Relaxed structures: InGa3Al2N6

One point defect at a time was put into InGa3Al2N6: Al-on-Ga antisite (site 1 of 3); In-on-Ga antisite (site 2 of 3); H interstitial. The perfect cell has 36 atoms. Its lattice was held, and the atoms relaxed.

InGa3Al2N6 (P3m1), relaxed in PBE (VASP):
{"group": "P3m1", "cell": {"a": 3.242, "c": 15.894}, "sites": [["Al", "1a", 0, 0, 0.1654], ["Al", "1c", "2/3", "1/3", 0.321], ["Ga", "1a", 0, 0, 0.8405], ["Ga", "1c", "2/3", "1/3", 0.0052], ["Ga", "1c", "2/3", "1/3", 0.6759], ["In", "1a", 0, 0, 0.4974], ["N", "1a", 0, 0, 0.2849], ["N", "1a", 0, 0, 0.6358], ["N", "1a", 0, 0, 0.9647], ["N", "1c", "2/3", "1/3", 0.1296], ["N", "1c", "2/3", "1/3", 0.4394], ["N", "1c", "2/3", "1/3", 0.8002]]}

A neutral Al-on-Ga antisite (site 1 of 3) in InGa3Al2N6 (P3m1), 36-atom cell, relaxed in PBE (VASP):
{"group": "P31m", "cell": {"a": 5.615, "c": 15.894}, "sites": [["Al", "1a", 0, 0, 0.324], ["Al", "1a", 0, 0, 0.6789], ["Al", "2b", "1/3", "2/3", 0.6784], ["Al", "3c", 0, 0.6664, 0.8346], ["Ga", "1a", 0, 0, 0.9949], ["Ga", "2b", "1/3", "2/3", 0.3242], ["Ga", "2b", "1/3", "2/3", 0.9955], ["Ga", "3c", 0, 0.6682, 0.1604], ["In", "3c", 0, 0.6677, 0.5017], ["N", "1a", 0, 0, 0.2034], ["N", "1a", 0, 0, 0.5607], ["N", "1a", 0, 0, 0.8703], ["N", "2b", "1/3", "2/3", 0.2], ["N", "2b", "1/3", "2/3", 0.5597], ["N", "2b", "1/3", "2/3", 0.8707], ["N", "3c", 0, 0.6663, 0.7149], ["N", "3c", 0, 0.6673, 0.036], ["N", "3c", 0, 0.6757, 0.3628]]}

A neutral In-on-Ga antisite (site 2 of 3) in InGa3Al2N6 (P3m1), 36-atom cell, relaxed in PBE (VASP):
{"group": "P31m", "cell": {"a": 5.615, "c": 15.894}, "sites": [["Al", "1a", 0, 0, 0.8345], ["Al", "2b", "1/3", "2/3", 0.8325], ["Al", "3c", 0, 0.3319, 0.6788], ["Ga", "2b", "1/3", "2/3", 0.1597], ["Ga", "3c", 0, 0.3367, 0.992], ["Ga", "3c", 0, 0.3393, 0.3268], ["In", "1a", 0, 0, 0.1608], ["In", "1a", 0, 0, 0.5011], ["In", "2b", "1/3", "2/3", 0.5052], ["N", "1a", 0, 0, 0.0257], ["N", "1a", 0, 0, 0.3624], ["N", "1a", 0, 0, 0.7154], ["N", "2b", "1/3", "2/3", 0.0349], ["N", "2b", "1/3", "2/3", 0.368], ["N", "2b", "1/3", "2/3", 0.7138], ["N", "3c", 0, 0.3301, 0.5611], ["N", "3c", 0, 0.3358, 0.8682], ["N", "3c", 0, 0.3593, 0.2037]]}

A neutral H interstitial in InGa3Al2N6 (P3m1), 36-atom cell, relaxed in PBE (VASP):
37
Lattice="4.8629 2.8076 0 0 -5.6152 0 0 0 -15.8938" pbc="T T T"
Ga 0.005 -1.897 -15.813
Ga 3.247 -1.896 -15.813
Ga 1.627 0.91 -15.797
N 0.009 -1.901 -13.84
N 3.252 -1.898 -13.84
N 1.631 0.908 -13.808
Al 1.632 -2.819 -13.296
Al 3.266 -0.036 -13.295
Al 4.859 2.771 -13.296
N 1.637 -2.823 -11.402
N 0.002 -0.04 -11.402
N 3.268 -0.037 -11.394
Al 1.652 0.896 -10.964
Al 0.015 -1.897 -10.813
Al 3.252 -1.906 -10.813
H 0.547 -4.081 -9.278
N 1.432 -4.593 -9.07
N 3.283 -1.852 -8.918
N 4.847 0.857 -8.918
In 1.679 -2.752 -7.881
In 3.176 0.016 -7.932
In 4.824 2.696 -7.881
N 1.614 -2.827 -5.703
N 3.239 -0.021 -5.71
N 4.857 2.79 -5.703
Ga 3.237 -1.887 -5.08
Ga 1.621 0.914 -5.091
Ga 4.854 0.914 -5.08
N 0 -1.893 -3.108
N 3.241 -1.895 -3.108
N 1.62 0.914 -3.117
Ga 1.621 -2.833 -2.498
Ga 0.002 -0.02 -2.498
Ga 3.239 -0.021 -2.5
N 1.626 -2.836 -0.524
N 0.008 -0.023 -0.524
N 3.243 -0.023 -0.527
